Relaxed structures: KScTi2O6

In KScTi2O6, every Ti atom was replaced by Sn, Hf or Pb. Each began in the structure of KScTi2O6, and the atoms and the lattice relaxed within its symmetry.

KScPb2O6 (Amm2), unstable to distortion according to a learned potential, relaxed in PBE (VASP):
{"group": "Amm2", "cell": {"a": 8.547, "b": 5.965, "c": 6.287}, "sites": [["K", "2b", 0.5, 0, 0.9702], ["O", "2a", 0, 0, 0.5508], ["O", "2b", 0.5, 0, 0.5075], ["O", "8f", 0.2016, 0.2191, 0.793], ["Pb", "4c", 0.25, 0, 0.4966], ["Sc", "2a", 0, 0, 0.8643]]}

KScPb2O6 (Amm2), held on the lattice of KScTi2O6, relaxed in PBE (VASP):
{"group": "Amm2", "cell": {"a": 7.686, "b": 5.498, "c": 5.829}, "sites": [["K", "2b", 0.5, 0, 0.0339], ["O", "2a", 0, 0, 0.5383], ["O", "2b", 0.5, 0, 0.6248], ["O", "8f", 0.1991, 0.2382, 0.753], ["Pb", "4c", 0.262, 0, 0.4796], ["Sc", "2a", 0, 0, 0.8896]]}
